Computed properties of BaSrCl4 (R-3m)

The starting structure is a calculated one from the Alexandria database (agm002143191).

The geometry is from r2SCAN (our DFT code, 500 eV cutoff) under symmetry constraints. Values from the hybrid HSE06 (our DFT code), PBEsol (our DFT code) and the machine-learned potential SevenNet-l3i5 follow a separate relaxation.

Computing times, on virtual CPUs of a shared AMD EPYC server
Method | k-points | One run
r2SCAN (our DFT code) | 6×6×6 | 33 s on 1 CPU
PBEsol (our DFT code) | 6×6×6 | 24 s on 1 CPU
r2SCAN+D3(BJ)-ATM (our DFT code) | 6×6×6 | 17 s on 1 CPU
HSE06 (our DFT code) | 3×3×3 | 26 s on 1 CPU
HSE12 (our DFT code) | 3×3×3 | 29 s on 1 CPU
SevenNet-l3i5 | n/a | under 1 s on 1 CPU
One run is the wall time to compute the 6-atom cell from scratch, at fixed geometry with those k-points, plus any analysis of its bands, orbitals and charges, which differs between methods. Semilocal runs correct the energies, forces and stresses of HSE06 (our DFT code) and HSE12 (our DFT code) for a coarse k-mesh, and a single run's time leaves them out.

The HSE06 k-mesh is coarse, which can put its gap about 0.05 eV off.

The crystal is trigonal, R-3m (No. 166, hexagonal axes), with a = 5.077 Å, c = 24.772 Å. Its sites are Cl 6c (0, 0, 0.1286), 6c (0, 0, 0.3787); Sr 3b (0, 0, 1/2); Ba 3a (0, 0, 0). Ba has 8 Cl at 3.14 to 3.19 Å; Sr has 8 Cl at 3.00 to 3.08 Å.

Property | Method and value
Band gap (eV) | r2SCAN gives 5.93, HSE06 gives 6.62, PBEsol gives 5.35
Formation energy (eV/atom) | r2SCAN gives −2.898, HSE06 gives −2.727, PBEsol gives −2.613, SevenNet-l3i5 gives −2.563
Volume per atom (Å³) | r2SCAN gives 30.72, HSE06 gives 30.85, PBEsol gives 29.46, SevenNet-l3i5 gives 31.52
Mean static permittivity | r2SCAN gives 7.5, PBEsol gives 7.9
Bulk modulus (GPa) | HSE06 gives 33, PBEsol gives 36, SevenNet-l3i5 gives 31
Harmonic-mean electron mass (m_e) | HSE06 gives 0.390
Harmonic-mean hole mass (m_e) | r2SCAN gives 1.29, HSE06 gives 1.23, PBEsol gives 1.17
Mean electronic permittivity | r2SCAN gives 2.78, PBEsol gives 3.03
Shear modulus (GPa) | HSE06 gives 13, PBEsol gives 14, SevenNet-l3i5 gives 10

In r2SCAN the valence edge is mainly Cl p. r2SCAN+D3(BJ)-ATM in our DFT code disagrees on the harmonic-mean electron mass, giving 0.910 m_e. The cohesive energies that follow leave out zero-point motion and spin-orbit coupling. Auxiliary-field quantum Monte Carlo (AFQMC, in our DFT code with VASP) gives a cohesive energy of 4.41 ± 0.11 eV/atom at the r2SCAN geometry, while PBEsol gives 4.32, r2SCAN gives 4.40, Hartree-Fock gives 3.47 and the RPA on Hartree-Fock's orbitals gives 4.28.

At 0 K, r2SCAN finds no imaginary vibration at the zone centre.